Crystal record: CuAgBiO3 (Pc)

CuAgBiO3 was derived from Ag2BiO3 (Pc) by replacing 50% of the Ag by Cu in an ordered pattern.

How was it computed?
The geometry is from PBEsol (our DFT code, 420 eV cutoff) under symmetry constraints. Single-point runs followed with the hybrid HSE06 (VASP). Values from the machine-learned potential SevenNet-0 follow a separate relaxation.

Computing times, on virtual CPUs of a shared AMD EPYC server
Method | k-points | One run
PBEsol (our DFT code) | 6×5×3 | 2.1 min on 2 CPUs
r2SCAN (our DFT code) | 6×5×3 | 2.4 min on 2 CPUs
r2SCANh (our DFT code) | 3×3×2 | 1.8 min on 4 CPUs
HSE06 (VASP) | 3×3×2 | not given
SevenNet-0 | n/a | under 1 s on 1 CPU
One run is the wall time to compute the 24-atom cell from scratch, at fixed geometry with those k-points, plus any analysis of its bands, orbitals and charges, which differs between methods. Semilocal runs correct the energies, forces and stresses of r2SCANh (our DFT code) for a coarse k-mesh, and a single run's time leaves them out.

Spin-orbit coupling is left out of the properties listed below, though the crystal holds Bi.

What does the calculation predict?
Property | PBEsol | HSE06 | SevenNet-0
Band gap (eV) | 0.04 | 0.38 | n/a
Formation energy (eV/atom) | −0.651 | n/a | −0.688
Volume per atom (Å³) | 13.96 | n/a | 15.04
Bulk modulus (GPa) | 76 | n/a | 76

The PBEsol gap is so narrow that the bands may be crossed or inverted. The hybrid r2SCANh in our DFT code disagrees on the band gap, giving 1.33 eV. The hybrid HSE06 in our DFT code has no result, as its relaxation didn't settle in 14 steps.

What is known of its stability?
At 0 K, r2SCAN in our DFT code finds no imaginary vibration at the zone centre.

Where are the atoms?
Monoclinic, Pc (No. 7), with a = 6.145 Å, b = 5.910 Å, c = 10.751 Å, β = 120.9°
O 2a (0.738, 0.086, 0.3088), 2a (0.355, 0.459, 0.3245), 2a (0.250, 0.076, 0.6688), 2a (0.676, 0.589, 0.1857), 2a (0.502, 0.048, 0.9936), 2a (0.942, 0.360, 0.0497)
Ag 2a (0.024, 0.311, 0.4784), 2a (0.996, 0.001, 0.7405)
Cu 2a (0.486, 0.273, 0.4917), 2a (0.003, 0.501, 0.2373)
Bi 2a (0.603, 0.234, 0.8542), 2a (0.386, 0.248, 0.1273)